Mn2PAs (Pmn21)

The starting structure is that of MnP (Pnma), with half of the P replaced by As in one ordered arrangement.

How was it computed?
The geometry is from PBEsol (Quantum ESPRESSO, 40 Ry cutoff) under symmetry constraints. Values from the machine-learned potential MACE-MPA-0 follow a separate relaxation.

Computing times, on virtual CPUs of a shared server
Method | k-points | One run
PBEsol (Quantum ESPRESSO) | 12×8×7 | 4.2 min on 16 CPUs
MACE-MPA-0 | n/a | under 1 s on 1 CPU
One run is the wall time to compute the 8-atom cell from scratch, at fixed geometry with those k-points, plus any analysis of its bands, orbitals and charges, which differs between methods.

The density of states is a broadened average over interpolated bands, and can be 20% or more from the value at the Fermi level itself. The formation energy's elemental references include antiferromagnetic fcc Mn and orthorhombic P. Bulk Mn2PAs was computed with parallel spins. At its relaxed geometry under PBEsol, one antiparallel start ends about 145 meV per magnetic atom higher, and no other order was tried. A review of the runs doubts the density of states, as the average over energy may be far from the value at the Fermi level itself, and can even change the other way.

Where are the atoms?
The crystal is orthorhombic (Pmn21). Its primitive cell in extended XYZ format, in Å:
8
Lattice="-3.2308 0 0 0 -5.2996 0 0 0 5.8743" pbc="T T T"
P 0 -2.347 0.443
P -1.615 -2.953 3.38
Mn -1.615 -1.375 1.794
Mn 0 -1.422 4.071
Mn -1.615 -3.878 1.133
Mn 0 -3.925 4.731
As -1.615 -0.311 5.441
As 0 -4.989 2.504

What does the calculation predict?
Formation energy (eV/atom): PBEsol gives −0.510, MACE-MPA-0 gives −0.479
Spin moment per atom (μB): PBEsol gives 0.74
Volume per atom (Å³): PBEsol gives 12.57, MACE-MPA-0 gives 12.93
Bulk modulus (GPa): MACE-MPA-0 gives 115
Density of states at E_F (states/eV per atom): PBEsol gives 0.54

It has no band gap in PBEsol, and the states at the Fermi level are mainly Mn d.

What is known of its stability?
At 0 K, MACE-MPA-0 finds no imaginary vibration in a supercell of 32 atoms.